Crystal record: In4AuAlAs5P (Cm)

This crystal was derived from In4GaAlAs6 (Cm; itself made from In2GaAs3 by substitution) by replacing 16.7% of the As by P in an ordered pattern, then replacing Ga by Au.

VASP relaxed the cell in PBE, with PBE PAW potentials (Al, P, As, In_d, Au), a 520 eV cutoff, Gaussian smearing of 0.1 eV. A copy was also relaxed with the machine-learned potential PET-OMat-S.

Computing times, on virtual CPUs of a shared server
Method | k-points | One run
PBE (VASP) | 8×4×8 | 3.4 min on 8 CPUs
TPSS (VASP) | 8×4×8 | 3.4 min on 12 CPUs
HSEsol (VASP) | 4×2×4 | 8.6 min on 16 CPUs
PET-OMat-S | n/a | under 1 s on 1 CPU
One run is the wall time to compute the 12-atom cell from scratch, at fixed geometry with those k-points, plus any analysis of its bands, orbitals and charges, which differs between methods.

The density of states is a broadened average over interpolated bands, and can be 20% or more from the value at the Fermi level itself. The formation energy's elemental references include orthorhombic P.

{"space_group": "Cm (No. 8)", "abc_angstrom": [18.355, 4.265, 8.594], "angles": [90, 103.75, 90], "sites": [["Al", "2a", 0.0016, 0, 0.4993], ["Au", "2a", 0.999, 0, 0.0007], ["P", "2a", 0.7483, 0, 0.1237], ["As", "2a", 0.0755, 0, 0.2912], ["As", "2a", 0.4259, 0, 0.4586], ["As", "2a", 0.7512, 0, 0.6272], ["As", "2a", 0.074, 0, 0.7836], ["As", "2a", 0.4251, 0, 0.9669], ["In", "2a", 0.3319, 0, 0.1675], ["In", "2a", 0.6645, 0, 0.3282], ["In", "2a", 0.3398, 0, 0.6678], ["In", "2a", 0.6632, 0, 0.8354]]}

At 0 K, PET-OMat-S finds no imaginary vibration in a supercell of 24 atoms.

Formation energy (eV/atom): PBE gives −0.164, PET-OMat-S gives −0.160
Volume per atom (Å³): PBE gives 27.23, PET-OMat-S gives 27.24
Bulk modulus (GPa): PET-OMat-S gives 55
Density of states within 0.4 eV of E_F (states/eV per atom): PBE gives 0.30

It has no band gap in PBE. The tight-binding model GFN1-xTB has no result, as it failed a test of convergence.